Relaxed structures: TiVSi4

One point defect at a time was put into TiVSi4: Si vacancy (next to 5 Si, 2 Ti and 3 V); Ti vacancy; V vacancy. The perfect cell has 24 atoms. Its lattice was held, and the atoms relaxed.

A neutral Si vacancy (next to 5 Si, 2 Ti and 3 V) in TiVSi4 (P2/c), 24-atom cell, relaxed in LDA (VASP):
23
Lattice="-0.2228 4.6297 5.7683 -0.2228 -4.6297 5.7683 5.7917 -4.6297 -0.0219" pbc="T T T"
V 2.808 -1.808 1.397
Ti -0.026 -0.565 1.46
Si 3.729 -4.051 2.384
Si 4.548 -1.636 3.3
Si 1.973 -0.493 3.308
Ti 5.615 -4.045 4.288
V 2.716 -2.913 4.319
Si 0.807 -1.726 5.227
Si 3.609 -0.56 5.242
Si 3.628 -5.254 5.256
Si 0.763 2.883 5.293
Si 4.572 -7.518 6.245
Si 4.496 -2.919 6.278
Si 1.71 0.583 6.253
Si 1.904 -4.035 6.409
Ti 5.502 -5.217 7.172
V 2.588 -1.673 7.164
Si 0.721 -2.859 8.179
Si 0.66 1.729 8.18
Si 4.357 -1.915 9.001
Si 1.626 -0.596 9.16
V 2.47 -2.871 10.142
Ti -0.354 0.57 10.141

A neutral Ti vacancy in TiVSi4 (P2/c), 24-atom cell, relaxed in LDA (VASP):
23
Lattice="-0.2228 4.6297 5.7683 -0.2228 -4.6297 5.7683 5.7917 -4.6297 -0.0219" pbc="T T T"
Ti 5.724 -5.241 1.372
V 2.84 -1.717 1.431
Si 3.734 -4.038 2.385
Si 4.687 -6.38 3.324
Si 4.614 -1.753 3.358
Si 1.738 -0.511 3.357
V 2.687 -2.858 4.313
Si 3.719 -5.141 5.273
Si 0.771 -1.75 5.307
Si 3.589 -0.594 5.255
Si 0.844 2.877 5.272
Si 4.569 -2.95 6.138
Si 1.723 0.591 6.245
Si 4.564 -7.511 6.269
Si 1.738 -4.038 6.265
V 2.617 -1.753 7.199
Ti -0.267 -0.611 7.258
Si 3.497 -4.038 8.133
Si 0.671 1.748 8.129
Si 0.665 -2.95 8.26
Si 1.646 -0.594 9.144
V 2.548 -2.858 10.086
Ti -0.39 0.57 10.094

A neutral V vacancy in TiVSi4 (P2/c), 24-atom cell, relaxed in LDA (VASP):
23
Lattice="-0.2228 4.6297 5.7683 -0.2228 -4.6297 5.7683 5.7917 -4.6297 -0.0219" pbc="T T T"
V 2.84 -1.73 1.431
Ti -0.021 -0.537 1.453
Si 3.748 -4.013 2.378
Si 4.701 -6.385 3.392
Si 4.688 -1.745 3.382
Si 1.855 -0.592 3.4
V 2.729 -2.939 4.284
Ti -0.167 0.585 4.326
Si 3.603 -5.222 5.231
Si 0.757 -1.755 5.238
Si 0.77 2.885 5.248
Si 3.622 -0.661 5.341
Si 4.58 -7.513 6.249
Si 1.731 -4.045 6.211
Si 4.462 -2.822 6.247
Si 1.709 0.617 6.252
Ti 5.478 -5.167 7.178
Si 0.655 1.746 8.15
Si 3.503 -4.045 8.188
Si 0.773 -2.822 8.152
Si 1.613 -0.661 9.058
V 2.505 -2.939 10.115
Ti -0.39 0.559 10.094
